Monoclinic NbPt3S8 from first principles

This crystal was modelled from MoPt3Se8 (C2/m; itself made from PtSe2 by substitution) by replacing Se by S, then replacing Mo by Nb.

VASP relaxed the cell in r2SCAN+rVV10, with PBE PAW potentials (S, Nb_sv, Pt), a 450 eV cutoff, Gaussian smearing of 0.1 eV.

Computing times, on virtual CPUs of a shared Intel Xeon server
Method | k-points | One run
r2SCAN+rVV10 (VASP) | 9×5×9 | 3.6 min on 12 CPUs
One run is the wall time to compute the 12-atom cell from scratch, at fixed geometry with those k-points, plus any analysis of its bands, orbitals and charges, which differs between methods.

A machine-learned potential finds that this structure, once disturbed, distorts and gains at least 16 meV per atom. The formation energy's elemental references include the S8 molecule. The density of states is a broadened average over interpolated bands, and can be 20% or more from the value at the Fermi level itself.

The crystal is monoclinic (C2/m). Its primitive cell in POSCAR format:
NbPt3S8
1.0
0 3.5269 0
-1.6284 0 5.8721
9.661 -1.7634 5.8125
S Nb Pt
8 1 3
Direct
0.3076 0.3594 0.6152
0.4355 0.8896 0.871
0.807 0.8598 0.614
0.9385 0.4001 0.877
0.5645 0.1104 0.129
0.6924 0.6406 0.3848
0.0615 0.5999 0.123
0.193 0.1402 0.386
0 0 0
0.5 0.5 0
0.2499 0.7502 0.4998
0.7501 0.2498 0.5002

Property | r2SCAN+rVV10
Formation energy (eV/atom) | −0.629
Volume per atom (Å³) | 19.46
Density of states within 0.4 eV of E_F (states/eV per atom) | 0.25

It has no band gap in r2SCAN+rVV10. The tight-binding model GFN1-xTB disagrees on the density of states within 0.4 eV of E_F, giving 0.43 states/eV per atom.